Computed properties of Ag2InAlTe2Se2 (P1)

This crystal was modelled from Cu2InAlS2Se2 (P1) by replacing Cu by Ag, then replacing S by Te.

The geometry is from HSE06 (our DFT code, 420 eV cutoff). Single-point runs followed with G0W0@PBEsol (VASP).

Computing times, on virtual CPUs of a shared AMD EPYC server
Method | k-points | One run
HSE06 (our DFT code) | 3×3×3 | 89 s on 2 CPUs
r2SCAN (our DFT code) | 5×5×5 | 4.4 min on 1 CPU
r2SCAN (our DFT code, second run) | 5×5×5 | 1.7 min on 1 CPU
r2SCAN50 (VASP) | 3×3×3 | not given
G0W0@PBEsol (VASP) | 3×3×2 | not given
evGW0@PBEsol (VASP) | 2×2×2 | not given
One run is the wall time to compute the 8-atom cell from scratch, at fixed geometry with those k-points, plus any analysis of its bands, orbitals and charges, which differs between methods. Semilocal runs correct the energies, forces and stresses of HSE06 (our DFT code) and r2SCAN50 (VASP) for a coarse k-mesh, and a single run's time leaves them out.

The G0W0@PBEsol gap is rough, as its basis and k-mesh aren't fully converged. Spin-orbit coupling is left out of the properties listed below, though the crystal holds Te. The HSE06 k-mesh is coarse, which can put its gap about 0.05 eV off.

The crystal is triclinic (P1). Its primitive cell in JSON:
{"lattice_angstrom": [[6.2696, 0.0023, -0.0903], [0.0015, 6.2774, 0.0376], [-3.1776, -3.0966, 6.0011]], "species": ["Al", "Te", "Te", "Ag", "Ag", "Se", "Se", "In"], "fractional": [[0.5047, 0.5024, 0.0001], [0.3883, 0.8767, 0.2379], [0.6232, 0.6405, 0.762], [0.0046, 0.0466, 0.9995], [0.2312, 0.7781, 0.499], [0.1522, 0.1764, 0.7631], [0.852, 0.4031, 0.237], [0.7704, 0.2773, 0.5004]]}

Property | Method and value
Band gap (eV) | HSE06 gives 1.49, G0W0@PBEsol gives 1.24
Formation energy (eV/atom) | HSE06 gives −0.549
Volume per atom (Å³) | HSE06 gives 29.39

In HSE06 the gap is direct. The self-consistent evGW0@PBEsol in the program VASP gives a band gap of 1.30 eV. r2SCAN50 typically makes a semiconductor's gap 2.2 eV too wide. The hybrid r2SCAN50 in the program VASP disagrees on the band gap, giving 3.95 eV. LDA in the program GPAW disagrees on the band gap, giving 0.36 eV.

At 0 K, HSE06 finds no imaginary vibration at the zone centre.